Relaxed structures: Ga6AsSb5

In Ga6AsSb5, one Ga atom in 12 (site 1 of 4) was replaced by Zn, In or Hg. All runs used one cell of 24 atoms, in which the atoms and the lattice relaxed.

Ga6AsSb5 (Pmm2), relaxed in PBEsol (VASP):
{"group": "Pmm2", "cell": {"a": 4.272, "b": 12.843, "c": 6.027}, "sites": [["As", "1b", 0, 0.5, 0.2489], ["Ga", "1a", 0, 0, 0.0062], ["Ga", "1d", 0.5, 0.5, 0.4726], ["Ga", "2g", 0, 0.3447, 0.0061], ["Ga", "2h", 0.5, 0.1692, 0.5056], ["Sb", "1c", 0.5, 0, 0.7516], ["Sb", "2g", 0, 0.1717, 0.2499], ["Sb", "2h", 0.5, 0.3396, 0.7487]]}

Zn substituting for Ga (site 1 of 4) in Ga6AsSb5 (Pmm2), 1 in 12, relaxed in PBEsol (VASP):
{"group": "Amm2", "cell": {"a": 12.853, "b": 8.519, "c": 11.974}, "sites": [["As", "2b", 0.5, 0, 0.3758], ["As", "2b", 0.5, 0, 0.8748], ["Ga", "2a", 0, 0, 0.5014], ["Ga", "4c", 0.3434, 0, 0.4961], ["Ga", "4c", 0.3436, 0, 0.9936], ["Ga", "4e", 0.5, 0.2496, 0.2616], ["Ga", "8f", 0.1676, 0.2468, 0.7476], ["Sb", "4c", 0.1691, 0, 0.8789], ["Sb", "4c", 0.1701, 0, 0.3751], ["Sb", "4d", 0, 0.2456, 0.1238], ["Sb", "8f", 0.3381, 0.249, 0.1256], ["Zn", "2a", 0, 0, 0.9968]]}

In substituting for Ga (site 1 of 4) in Ga6AsSb5 (Pmm2), 1 in 12, relaxed in PBEsol (VASP):
{"group": "Amm2", "cell": {"a": 12.927, "b": 8.591, "c": 12.113}, "sites": [["As", "2b", 0.5, 0, 0.375], ["As", "2b", 0.5, 0, 0.8736], ["Ga", "2a", 0, 0, 0.497], ["Ga", "4c", 0.3451, 0, 0.4967], ["Ga", "4c", 0.3487, 0, 0.9969], ["Ga", "4e", 0.5, 0.2497, 0.2629], ["Ga", "8f", 0.1721, 0.2496, 0.2475], ["In", "2a", 0, 0, 0.9967], ["Sb", "4c", 0.1719, 0, 0.3755], ["Sb", "4c", 0.1812, 0, 0.8718], ["Sb", "4d", 0, 0.2397, 0.6314], ["Sb", "8f", 0.3406, 0.2493, 0.1244]]}

Hg substituting for Ga (site 1 of 4) in Ga6AsSb5 (Pmm2), 1 in 12, relaxed in PBEsol (VASP):
{"group": "Amm2", "cell": {"a": 12.934, "b": 8.565, "c": 12.038}, "sites": [["As", "2b", 0.5, 0, 0.3753], ["As", "2b", 0.5, 0, 0.873], ["Ga", "2a", 0, 0, 0.4999], ["Ga", "4c", 0.3441, 0, 0.4963], ["Ga", "4c", 0.3475, 0, 0.9941], ["Ga", "4e", 0.5, 0.2492, 0.261], ["Ga", "8f", 0.1704, 0.2482, 0.748], ["Hg", "2a", 0, 0, 0.996], ["Sb", "4c", 0.1707, 0, 0.3756], ["Sb", "4c", 0.1783, 0, 0.8753], ["Sb", "4d", 0, 0.2434, 0.6308], ["Sb", "8f", 0.3392, 0.2484, 0.1244]]}
